Relaxed structures: TlCdSbCl6

In TlCdSbCl6, every Sb atom was replaced by P, As or Bi. Each began in the structure of TlCdSbCl6, and the atoms and the lattice relaxed within its symmetry.

TlCdSbCl6 (P312), relaxed in r2SCAN (our DFT code):
{"group": "P312", "cell": {"a": 6.891, "c": 6.954}, "sites": [["Cd", "1d", "1/3", "2/3", 0.5], ["Cl", "6l", 0.0032, 0.3713, 0.2818], ["Sb", "1f", "2/3", "1/3", 0.5], ["Tl", "1a", 0, 0, 0]]}

TlCdSbCl6 (P312), relaxed in LDA (VASP):
{"group": "P312", "cell": {"a": 6.778, "c": 6.449}, "sites": [["Cd", "1d", "1/3", "2/3", 0.5], ["Cl", "6l", 0.0052, 0.3773, 0.2646], ["Sb", "1f", "2/3", "1/3", 0.5], ["Tl", "1a", 0, 0, 0]]}

TlCdPCl6 (P312), unstable to distortion according to a learned potential, relaxed in PBEsol (our DFT code):
{"group": "P312", "cell": {"a": 6.512, "c": 6.942}, "sites": [["Cd", "1d", "1/3", "2/3", 0.5], ["Cl", "6l", 0.3781, 0.0235, 0.2953], ["P", "1f", "2/3", "1/3", 0.5], ["Tl", "1a", 0, 0, 0]]}

TlCdPCl6 (P312), unstable to distortion according to a learned potential, relaxed in LDA (VASP):
{"group": "P312", "cell": {"a": 6.435, "c": 6.667}, "sites": [["Cd", "1d", "1/3", "2/3", 0.5], ["Cl", "6l", 0.3787, 0.0226, 0.2864], ["P", "1f", "2/3", "1/3", 0.5], ["Tl", "1a", 0, 0, 0]]}

TlCdAsCl6 (P312), relaxed in PBEsol (our DFT code):
{"group": "P312", "cell": {"a": 6.619, "c": 6.924}, "sites": [["As", "1f", "2/3", "1/3", 0.5], ["Cd", "1d", "1/3", "2/3", 0.5], ["Cl", "6l", 0.3748, 0.0135, 0.2894], ["Tl", "1a", 0, 0, 0]]}

TlCdAsCl6 (P312), relaxed in LDA (VASP):
{"group": "P312", "cell": {"a": 6.556, "c": 6.578}, "sites": [["As", "1f", "2/3", "1/3", 0.5], ["Cd", "1d", "1/3", "2/3", 0.5], ["Cl", "6l", 0.3782, 0.0126, 0.2775], ["Tl", "1a", 0, 0, 0]]}

TlCdBiCl6 (P312), relaxed in PBEsol (our DFT code):
{"group": "P312", "cell": {"a": 6.914, "c": 6.821}, "sites": [["Bi", "1f", "2/3", "1/3", 0.5], ["Cd", "1d", "1/3", "2/3", 0.5], ["Cl", "6l", 0.0102, 0.3738, 0.2768], ["Tl", "1a", 0, 0, 0]]}

TlCdBiCl6 (P312), relaxed in LDA (VASP):
{"group": "P312", "cell": {"a": 6.863, "c": 6.401}, "sites": [["Bi", "1f", "2/3", "1/3", 0.5], ["Cd", "1d", "1/3", "2/3", 0.5], ["Cl", "6l", 0.0116, 0.38, 0.261], ["Tl", "1a", 0, 0, 0]]}

TlCdAsCl6 (P312), held on the lattice of TlCdSbCl6, relaxed in r2SCAN (our DFT code):
{"group": "P312", "cell": {"a": 6.891, "c": 6.958}, "sites": [["As", "1f", "2/3", "1/3", 0.5], ["Cd", "1d", "1/3", "2/3", 0.5], ["Cl", "6l", 0.3818, 0.0147, 0.2934], ["Tl", "1a", 0, 0, 0]]}

TlCdAsCl6 (P312), held on the lattice of TlCdSbCl6, relaxed in PBEsol (our DFT code):
{"group": "P312", "cell": {"a": 6.831, "c": 6.866}, "sites": [["As", "1f", "2/3", "1/3", 0.5], ["Cd", "1d", "1/3", "2/3", 0.5], ["Cl", "6l", 0.3807, 0.0142, 0.2921], ["Tl", "1a", 0, 0, 0]]}

TlCdAsCl6 (P312), held on the lattice of TlCdSbCl6, relaxed in LDA (VASP):
{"group": "P312", "cell": {"a": 6.778, "c": 6.449}, "sites": [["As", "1f", "2/3", "1/3", 0.5], ["Cd", "1d", "1/3", "2/3", 0.5], ["Cl", "6l", 0.3831, 0.0132, 0.2787], ["Tl", "1a", 0, 0, 0]]}
